Relaxed structures: Pt7Cu

In Pt7Cu, one Cu atom in 4 was replaced by Mg or Bi. All runs used one cell of 32 atoms, in which the atoms and the lattice relaxed.

Pt7Cu (Fm-3m), relaxed in LDA+SOC (our DFT code):
{"group": "Fm-3m", "cell": {"a": 7.714}, "sites": [["Cu", "4b", 0, 0, 0.5], ["Pt", "4a", 0, 0, 0], ["Pt", "24d", 0, 0.25, 0.25]]}

Mg substituting for Cu in Pt7Cu (Fm-3m), 1 in 4, relaxed in r2SCAN (our DFT code):
{"group": "Pm-3m", "cell": {"a": 7.82}, "sites": [["Cu", "3d", 0, 0, 0.5], ["Mg", "1b", 0.5, 0.5, 0.5], ["Pt", "1a", 0, 0, 0], ["Pt", "3c", 0, 0.5, 0.5], ["Pt", "12i", 0, 0.2497, 0.2497], ["Pt", "12j", 0.2485, 0.2485, 0.5]]}

Mg substituting for Cu in Pt7Cu (Fm-3m), 1 in 4, relaxed in PBEsol (VASP):
{"group": "Pm-3m", "cell": {"a": 7.774}, "sites": [["Cu", "3d", 0, 0, 0.5], ["Mg", "1b", 0.5, 0.5, 0.5], ["Pt", "1a", 0, 0, 0], ["Pt", "3c", 0, 0.5, 0.5], ["Pt", "12i", 0, 0.2497, 0.2497], ["Pt", "12j", 0.2483, 0.2483, 0.5]]}

Mg substituting for Cu in Pt7Cu (Fm-3m), 1 in 4, relaxed in LDA+SOC (our DFT code):
{"group": "Pm-3m", "cell": {"a": 7.728}, "sites": [["Cu", "3d", 0, 0, 0.5], ["Mg", "1b", 0.5, 0.5, 0.5], ["Pt", "1a", 0, 0, 0], ["Pt", "3c", 0, 0.5, 0.5], ["Pt", "12i", 0, 0.2497, 0.2497], ["Pt", "12j", 0.2482, 0.2482, 0.5]]}

Mg substituting for Cu in Pt7Cu (Fm-3m), 1 in 4, relaxed in HSE06 (our DFT code):
{"group": "Pm-3m", "cell": {"a": 7.799}, "sites": [["Cu", "3d", 0, 0, 0.5], ["Mg", "1b", 0.5, 0.5, 0.5], ["Pt", "1a", 0, 0, 0], ["Pt", "3c", 0, 0.5, 0.5], ["Pt", "12i", 0, 0.2497, 0.2497], ["Pt", "12j", 0.2488, 0.2488, 0.5]]}

Mg substituting for Cu in Pt7Cu (Fm-3m), 1 in 4, relaxed in HISS (our DFT code):
{"group": "Pm-3m", "cell": {"a": 7.776}, "sites": [["Cu", "3d", 0, 0, 0.5], ["Mg", "1b", 0.5, 0.5, 0.5], ["Pt", "1a", 0, 0, 0], ["Pt", "3c", 0, 0.5, 0.5], ["Pt", "12i", 0, 0.2497, 0.2497], ["Pt", "12j", 0.2489, 0.2489, 0.5]]}

Bi substituting for Cu in Pt7Cu (Fm-3m), 1 in 4, relaxed in r2SCAN (our DFT code):
{"group": "Pm-3m", "cell": {"a": 7.87}, "sites": [["Bi", "1b", 0.5, 0.5, 0.5], ["Cu", "3d", 0, 0, 0.5], ["Pt", "1a", 0, 0, 0], ["Pt", "3c", 0, 0.5, 0.5], ["Pt", "12i", 0, 0.2479, 0.2479], ["Pt", "12j", 0.2421, 0.2421, 0.5]]}

Bi substituting for Cu in Pt7Cu (Fm-3m), 1 in 4, relaxed in PBEsol (VASP):
{"group": "Pm-3m", "cell": {"a": 7.823}, "sites": [["Bi", "1b", 0.5, 0.5, 0.5], ["Cu", "3d", 0, 0, 0.5], ["Pt", "1a", 0, 0, 0], ["Pt", "3c", 0, 0.5, 0.5], ["Pt", "12i", 0, 0.248, 0.248], ["Pt", "12j", 0.2422, 0.2422, 0.5]]}

Bi substituting for Cu in Pt7Cu (Fm-3m), 1 in 4, relaxed in LDA+SOC (our DFT code):
{"group": "Pm-3m", "cell": {"a": 7.777}, "sites": [["Bi", "1b", 0.5, 0.5, 0.5], ["Cu", "3d", 0, 0, 0.5], ["Pt", "1a", 0, 0, 0], ["Pt", "3c", 0, 0.5, 0.5], ["Pt", "12i", 0, 0.248, 0.248], ["Pt", "12j", 0.2419, 0.2419, 0.5]]}

Bi substituting for Cu in Pt7Cu (Fm-3m), 1 in 4, relaxed in HSE06 (our DFT code):
{"group": "Pm-3m", "cell": {"a": 7.847}, "sites": [["Bi", "1b", 0.5, 0.5, 0.5], ["Cu", "3d", 0, 0, 0.5], ["Pt", "1a", 0, 0, 0], ["Pt", "3c", 0, 0.5, 0.5], ["Pt", "12i", 0, 0.2477, 0.2477], ["Pt", "12j", 0.243, 0.243, 0.5]]}

Bi substituting for Cu in Pt7Cu (Fm-3m), 1 in 4, relaxed in HISS (our DFT code):
{"group": "Pm-3m", "cell": {"a": 7.822}, "sites": [["Bi", "1b", 0.5, 0.5, 0.5], ["Cu", "3d", 0, 0, 0.5], ["Pt", "1a", 0, 0, 0], ["Pt", "3c", 0, 0.5, 0.5], ["Pt", "12i", 0, 0.2476, 0.2476], ["Pt", "12j", 0.2434, 0.2434, 0.5]]}
